Trigonal Nb2W2CN3 from first principles

Nb2W2CN3 was derived from Nb2Mo2CN3 (P3m1; itself made from MoN by substitution) by replacing Mo by W.

r2SCAN: meta-GGA DFT, gave the structure
PBEsol: plane-wave DFT, relaxed for itself

Computing times, on virtual CPUs of a shared AMD EPYC server
Method | k-points | One run
r2SCAN | 16×16×4 | 71 s on 1 CPU
PBEsol | 16×16×4 | 48 s on 1 CPU
r2SCAN+SOC | 16×16×4 | 3.1 min on 1 CPU
HSE06 | 13×13×3 | 40 s on 6 CPUs
PBEsol+DMFT (w2dynamics) | 20×20×4 | not given
One run is the wall time to compute the 8-atom cell from scratch, at fixed geometry with those k-points, plus any analysis of its bands, orbitals and charges, which differs between methods. DMFT's k-points and times are for primitive cells, which can have fewer atoms, and one run covers its bands and all the iterations of its loop.

The formation energy's elemental references include diamond-cubic C. The resistivity is only the part that phonons cause in a perfect, ordered crystal, by the Boltzmann equation with harmonic phonons and no thermal expansion. In tests, half of 74 compounds measured 1.1 to 2 times r2SCAN's value, or 1.2 to 2.1 times PBEsol's, in part from their defects. A quarter measured more, carbides often several times as much, and a few about a third less than was computed. Spin-orbit coupling is left out, and can matter with W: in tests with Ta, W, Re, Ir and Pt, leaving it out put the resistivity 4 to 36% low. The mean over directions is the inverse of the mean conductivity, and is near a polycrystal's value.

Trigonal, P3m1 (No. 156), with a = 2.893 Å, c = 11.646 Å
C 1a (0, 0, 0.8661)
N 1c (2/3, 1/3, 0.3649), 1a (0, 0, 0.6321), 1c (2/3, 1/3, 0.1369)
Nb 1b (1/3, 2/3, 0.5011), 1b (1/3, 2/3, 0.9975)
W 1b (1/3, 2/3, 0.2505), 1b (1/3, 2/3, 0.7508)

Property | r2SCAN | PBEsol
Formation energy (eV/atom) | −0.711 | −0.762
Volume per atom (Å³) | 10.55 | 10.38
Resistivity from phonons at 300 K (mean over directions), in μΩ cm | 19.6 | 14.8
Bulk modulus (GPa) | n/a | 361

It has no band gap in r2SCAN, and the states at the Fermi level are mainly Nb d and W d. It has none in HSE06 either. Dynamical mean-field theory (PBEsol+DMFT in w2dynamics; U = 3.1 eV and J = 0.48 eV on Nb d; a static U of 6 eV on N p) describes the paramagnet at 600 K. Such results depend on U and J, and some true Mott insulators stay metals. The paramagnet is a Fermi liquid. It has a mass enhancement of 1.1 and no large unscreened d moment.

At 0 K, r2SCAN finds no imaginary vibration in a supercell of 400 atoms.